Relaxed structures: TiPt

The crystal structure of TiPt was changed from CsCl type to CuPt type or Pmma. The composition was held, and the atoms and the lattice relaxed within each structure's symmetry.

TiPt (R-3m), relaxed in PBE (VASP):
{"group": "R-3m", "cell": {"a": 2.891, "c": 13.225}, "sites": [["Pt", "3b", 0, 0, 0.5], ["Ti", "3a", 0, 0, 0]]}
